RbThCuS3 (Cmcm)

RbThCuS3 was modelled from KThCuS3 (Cmcm) by replacing K by Rb.

How was it computed?
r2SCAN: meta-GGA DFT (our DFT code), gave the structure
HSE06: hybrid DFT (VASP), at the r2SCAN geometry
PBEsol: plane-wave DFT (our DFT code), relaxed for itself

Computing times, on virtual CPUs of a shared Intel Xeon (Granite Rapids) server
Method | k-points | One run
r2SCAN (our DFT code) | 6×6×2 | 2.7 min on 2 CPUs
PBEsol (our DFT code) | 6×6×2 | 2.8 min on 1 CPU
r2SCAN+D4+SOC (our DFT code) | 6×6×2 | 15 min on 2 CPUs
HSE06 (VASP) | 4×4×1 | not given
One run is the wall time to compute the 12-atom cell from scratch, at fixed geometry with those k-points, plus any analysis of its bands, orbitals and charges, which differs between methods.

Spin-orbit coupling is left out of the properties listed below, though the crystal holds Th. The formation energy's elemental references include the S8 molecule.

Where are the atoms?
The crystal is orthorhombic, Cmcm (No. 63), with a = 4.102 Å, b = 14.575 Å, c = 10.603 Å. Its sites are S 8f (0, 0.6201, 0.0677), 4c (0, 0.0586, 3/4); Rb 4c (0, 0.2578, 1/4); Cu 4c (0, 0.5327, 1/4); Th 4a (0, 0, 0).

What is known of its stability?
At 0 K, r2SCAN finds no imaginary vibration at the zone centre.

What does the calculation predict?
Method | Band gap (eV) | Formation energy (eV/atom) | Volume per atom (Å³) | Mean static permittivity
r2SCAN | 2.28 | −1.723 | 26.41 | n/a
HSE06 | 3.03 | n/a | n/a | n/a
PBEsol | 1.93 | −1.507 | 25.46 | 11.5

In r2SCAN the gap is nearly direct; the valence edge is mainly Cu d and S p; the conduction edge is mainly Th d.

What has been measured?
The measured lattice constant a is 4.089 Å (Berseneva et al., 2022), while r2SCAN gives 4.102 Å. The measured lattice constant c is 10.5319 Å (Berseneva et al., 2022), while r2SCAN gives 10.603 Å. The measured lattice constant b is 14.4515 Å (Berseneva et al., 2022), while r2SCAN gives 14.575 Å. The measured volume per atom is 25.93 Å³ (Berseneva et al., 2022), while r2SCAN gives 26.41 Å³.